Relaxed structures: Al2PSb

The amount of Se in Al2PSb was varied, by putting it in place of one P atom (site 1 of 3) in cells of 36 and 24 atoms. In each cell the atoms and the lattice relaxed.

Se substituting for P (site 1 of 3) in Al2PSb (Cm), 11.1% Se, relaxed in r2SCAN:
36
Lattice="6.8108 -6.2127 0.0118 -6.8108 -6.2127 -0.0118 4.9351 0 -10.5161" pbc="T T T"
P 2.475 -8.283 -10.155
P 2.475 -4.142 -10.155
P 9.315 -6.213 -10.12
Al 1.996 -10.351 -8.998
Al 1.992 -6.213 -8.999
Al 1.996 -2.074 -8.998
Sb 6.228 -8.286 -8.388
Sb -0.586 -6.213 -8.409
Sb 6.228 -4.14 -8.388
Al -1.108 -8.277 -6.842
Al 5.698 -6.213 -6.828
Al -1.108 -4.149 -6.842
Sb 3.075 -10.355 -6.603
Sb 3.078 -6.213 -6.609
Sb 3.075 -2.07 -6.603
Al 2.287 -8.279 -5.229
Al 9.088 -6.213 -5.211
Al 2.287 -4.146 -5.229
P -0.017 -8.289 -4.704
P 6.784 -6.213 -4.693
P -0.017 -4.136 -4.704
Al -0.562 -6.213 -3.609
Al -0.487 -10.36 -3.495
Al -0.487 -2.065 -3.495
Sb 3.7 -8.305 -3.008
Sb -3.134 -6.213 -3.001
Sb 3.7 -4.12 -3.008
Al 2.966 -10.354 -1.558
Al 3.115 -6.213 -1.587
Al 2.966 -2.072 -1.558
P 0.565 -10.383 -1.33
Se 0.561 -6.213 -1.317
P 0.565 -2.043 -1.33
Al 6.706 -6.213 -0.17
Al -0.145 -8.44 -0.114
Al -0.145 -3.985 -0.114

Se substituting for P (site 1 of 3) in Al2PSb (Cm), 11.1% Se, relaxed in PBEsol:
36
Lattice="6.7863 -6.1999 0.0139 -6.7863 -6.1999 -0.0139 4.914 0 -10.4833" pbc="T T T"
P 2.462 -8.263 -10.123
P 9.275 -6.2 -10.086
P 2.462 -4.137 -10.123
Al 1.992 -10.328 -8.977
Al 1.984 -6.2 -8.976
Al 1.992 -2.072 -8.977
Sb 6.205 -8.269 -8.362
Sb -0.59 -6.2 -8.388
Sb 6.205 -4.131 -8.362
Al -1.099 -8.259 -6.819
Al 5.683 -6.2 -6.803
Al -1.099 -4.141 -6.819
Sb 3.065 -10.334 -6.586
Sb 3.067 -6.2 -6.592
Sb 3.065 -2.065 -6.586
Al 2.275 -8.262 -5.216
Al 9.053 -6.2 -5.195
Al 2.275 -4.138 -5.216
P -0.022 -8.274 -4.682
P 6.754 -6.2 -4.67
P -0.022 -4.126 -4.682
Al -0.559 -6.2 -3.595
Al -0.484 -10.34 -3.484
Al -0.484 -2.06 -3.484
Sb 3.686 -8.29 -3
Sb -3.126 -6.2 -2.991
Sb 3.686 -4.11 -3
Al 2.951 -10.332 -1.55
Al 3.097 -6.2 -1.582
Al 2.951 -2.068 -1.55
P 0.56 -10.363 -1.324
Se 0.555 -6.2 -1.306
P 0.56 -2.037 -1.324
Al 6.677 -6.2 -0.172
Al -0.143 -8.419 -0.118
Al -0.143 -3.981 -0.118

Se substituting for P (site 1 of 3) in Al2PSb (Cm), 16.7% Se, relaxed in r2SCAN:
24
Lattice="6.8 2.0978 0.0345 -0.0051 8.408 -0.002 1.9103 -2.1058 10.4694" pbc="T T T"
P 4.354 2.097 0.417
P 4.344 6.307 0.398
Al 3.877 4.21 1.515
Al 3.885 8.397 1.523
Sb 1.308 -0.005 2.13
Sb 1.298 4.209 2.124
Al 0.769 2.1 3.653
Al 0.786 6.307 3.669
Sb 4.939 4.201 3.924
Sb 4.953 8.401 3.926
Al 4.162 2.094 5.27
Al 4.163 6.303 5.279
P 1.86 2.106 5.789
P 1.862 6.298 5.809
Al 1.344 0 6.858
Al 1.417 4.2 6.975
Sb 5.563 2.114 7.513
Sb 5.588 6.278 7.5
Al 5.002 -0.018 8.9
Al 4.875 4.206 8.939
P 2.469 4.202 9.143
Se 2.452 -0.004 9.165
Al 8.571 4.347 10.376
Al 8.576 8.253 10.377

Se substituting for P (site 1 of 3) in Al2PSb (Cm), 16.7% Se, relaxed in PBEsol:
24
Lattice="6.7748 2.0948 0.0377 -0.0048 8.3953 -0.0014 1.9079 -2.1018 10.432" pbc="T T T"
P 4.334 2.097 0.421
P 4.328 6.295 0.401
Al 3.867 4.204 1.506
Al 3.881 8.385 1.51
Sb 1.308 -0.003 2.118
Sb 1.295 4.202 2.117
Al 0.774 2.096 3.643
Al 0.794 6.3 3.657
Sb 4.924 4.194 3.91
Sb 4.94 8.389 3.91
Al 4.148 2.09 5.25
Al 4.149 6.295 5.259
P 1.852 2.105 5.778
P 1.855 6.288 5.797
Al 1.343 0 6.837
Al 1.417 4.195 6.949
Sb 5.542 2.112 7.49
Sb 5.572 6.267 7.475
Al 4.979 -0.019 8.872
Al 4.857 4.201 8.912
Se 2.441 -0.003 9.14
P 2.462 4.197 9.11
Al 8.545 4.337 10.338
Al 8.546 8.246 10.338
